Computed properties of GaNO4 (I-4)

GaNO4 was modelled from AlPO4 (I-4) by replacing P by N, then replacing Al by Ga.

Method
VASP relaxed the cell in PBEsol, with PBE PAW potentials (N, O, Ga_d), a 520 eV cutoff, Gaussian smearing of 0.02 eV. That geometry also served for G0W0@PBE (VASP) and mBJ (VASP). A copy was also relaxed with the machine-learned potential SevenNet-l3i5+D3(BJ).

Computing times, on virtual CPUs of a shared server
Method | k-points | One run
PBEsol (VASP) | 8×8×8 | not given
mBJ (VASP) | 8×8×8 | not given
HSE06@PBE (GPAW) | 5×5×5 | 5 min on 2 CPUs
G0W0@PBE (VASP) | 4×4×4 | not given
SevenNet-l3i5+D3(BJ) | n/a | under 1 s on 1 CPU
One run is the wall time to compute the 6-atom cell from scratch, at fixed geometry with those k-points, plus any analysis of its bands, orbitals and charges, which differs between methods.

The G0W0@PBE gap is rough, as its k-mesh is coarse.

Structure
Tetragonal, I-4 (No. 82), with a = 4.535 Å, c = 6.460 Å
O 8g (0.179, 0.319, 0.133)
Ga 2a (0, 0, 0)
N 2c (0, 1/2, 1/4)

Ga has 4 O at 1.87 Å; N has 4 O at 1.38 Å.

Properties
Property | Method and value
Band gap (eV) | PBEsol gives 4.24, G0W0@PBE gives 6.90, mBJ gives 7.11
Formation energy (eV/atom) | PBEsol gives −0.719, SevenNet-l3i5+D3(BJ) gives −0.621
Volume per atom (Å³) | PBEsol gives 11.07, SevenNet-l3i5+D3(BJ) gives 11.13
Mean static permittivity | PBEsol gives 6.7
Bulk modulus (GPa) | PBEsol gives 55, SevenNet-l3i5+D3(BJ) gives 51
Harmonic-mean electron mass (m_e) | PBEsol gives 0.559, mBJ gives 0.704
Mean electronic permittivity | PBEsol gives 3.13
Shear modulus (GPa) | PBEsol gives 26, SevenNet-l3i5+D3(BJ) gives 19
Highest TO phonon at Γ (cm⁻¹) | PBEsol gives 901, SevenNet-l3i5+D3(BJ) gives 875

In PBEsol the gap is indirect; the valence edge is mainly O p; the conduction edge is mainly Ga s, O s and O p. Local-orbital LDA in the program CP2K disagrees on the formation energy, giving −0.929 eV/atom.

Stability
At 0 K, PBEsol finds no imaginary vibration at the zone centre.